Crystal record: ZrMoTiSe3Te3 (Cm)

This crystal was derived from Hf2TiSe3Te3 (Cm; itself made from HfSe2 by substitution) by replacing Hf by Mo, then replacing 50% of the Mo by Zr in an ordered pattern.

Structure relaxed by r2SCAN+rVV10 in the program VASP. Also run on that structure: LDA (GPAW). Relaxed separately: rev-vdW-DF2 (VASP).

Computing times, on virtual CPUs of a shared Intel Xeon server
Method | k-points | One run
r2SCAN+rVV10 (VASP) | 10×10×4 | not given
rev-vdW-DF2 (VASP) | 10×10×4 | not given
LDA (GPAW) | 10×10×4 | 7.7 min on 4 CPUs
r2SCAN+rVV10 (VASP, second run) | 10×10×4 | not given
SCAN+rVV10 (VASP) | 10×10×4 | not given
One run is the wall time to compute the 9-atom cell from scratch, at fixed geometry with those k-points, plus any analysis of its bands, orbitals and charges, which differs between methods.

A machine-learned potential finds that this structure, once disturbed, distorts and gains at least 22 meV per atom. The density of states is a broadened average over interpolated bands, and can be 20% or more from the value at the Fermi level itself.

The crystal is monoclinic (Cm). Its primitive cell in extended XYZ format, in Å:
9
Lattice="0 -3.634 0 -7.3808 1.817 0.1013 2.9595 0 -8.5277" pbc="T T T"
Ti -1.523 -1.817 -3.016
Se -4.8 -1.817 -5.71
Se -1.106 -1.817 -5.478
Se -2.371 0 -8.161
Te -3.571 0 -2.941
Te 0.533 0 -2.774
Te -2.073 -1.817 -0.188
Zr -4.252 -1.817 -8.266
Mo -2.943 0 -5.597

Property | Method and value
Formation energy (eV/atom) | r2SCAN+rVV10 gives −0.829, rev-vdW-DF2 gives −0.727
Volume per atom (Å³) | r2SCAN+rVV10 gives 25.29, rev-vdW-DF2 gives 24.54
Density of states within 0.4 eV of E_F (states/eV per atom) | r2SCAN+rVV10 gives 0.57, rev-vdW-DF2 gives 0.63, LDA gives 0.63

It has no band gap in r2SCAN+rVV10.